Relaxed structures: Ge2SiC

In Ge2SiC, every Ge atom was replaced by Sn or Pb. Each began in the structure of Ge2SiC, and the atoms and the lattice relaxed within its symmetry.

Sn2SiC (R3m), relaxed in LDA:
{"group": "R3m", "cell": {"a": 3.837, "c": 19.342}, "sites": [["C", "3a", 0, 0, 0.8827], ["Si", "3a", 0, 0, 0.9794], ["Sn", "3a", 0, 0, 0.3717], ["Sn", "3a", 0, 0, 0.5162]]}
